Crystal record: SrCaPt2Mg (Imm2)

This crystal was derived from Ca2Pt2Ga (Immm) by replacing 50% of the Ca by Sr in an ordered pattern, then replacing Ga by Mg.

We optimised the atoms and lattice with plane-wave r2SCAN, keeping the symmetry. For comparison we relaxed it with the hybrid HISS+SOC, PBEsol and the machine-learned potential PET-MAD-S 1.6.

Computing times, on virtual CPUs of a shared AMD EPYC server
Method | k-points | One run
r2SCAN | 11×11×11 | 2.8 min on 1 CPU
PBEsol | 11×11×11 | 1.8 min on 1 CPU
HISS+SOC | 9×9×9 | 4.7 min on 16 CPUs
PET-MAD-S 1.6 | n/a | under 1 s on 1 CPU
One run is the wall time to compute the 5-atom cell from scratch, at fixed geometry with those k-points, plus any analysis of its bands, orbitals and charges, which differs between methods.

HISS+SOC tends to make a metal's bands too wide and its moments too large, so a GGA is often nearer to measurement. HISS is a doubly range-separated hybrid on PBE, with exact exchange only at middle range. The density of states is a broadened average over interpolated bands, and can be 20% or more from the value at the Fermi level itself.

Property | Method and value
Formation energy (eV/atom) | r2SCAN gives −0.874, PBEsol gives −0.777, PET-MAD-S 1.6 gives −0.876
Volume per atom (Å³) | r2SCAN gives 23.35, HISS+SOC gives 23.39, PBEsol gives 22.77, PET-MAD-S 1.6 gives 23.36
Bulk modulus (GPa) | PBEsol gives 70, PET-MAD-S 1.6 gives 61
Density of states at E_F (states/eV per atom) | r2SCAN gives 0.40, HISS+SOC gives 0.33, PBEsol gives 0.42
Shear modulus (GPa) | PBEsol gives 32, PET-MAD-S 1.6 gives 31
Debye temperature from elasticity (K) | PBEsol gives 237, PET-MAD-S 1.6 gives 234
Highest phonon at Γ (cm⁻¹) | r2SCAN gives 286, PBEsol gives 297, PET-MAD-S 1.6 gives 278

It has no band gap in r2SCAN. It has none in HISS+SOC either.

At 0 K, r2SCAN finds no imaginary vibration at the zone centre.

The crystal is orthorhombic (Imm2). Its primitive cell in POSCAR format:
SrCaPt2Mg
1.0
4.5635 -2.1707 2.947
4.5635 2.1707 -2.947
-4.5635 2.1686 2.9485
Sr Ca Mg Pt
1 1 1 2
Direct
0.3001 0.3001 0
0.698 0.698 0
0.9981 0.4981 0.5
0.2686 0.0019 0.2666
0.7353 0.0019 0.7333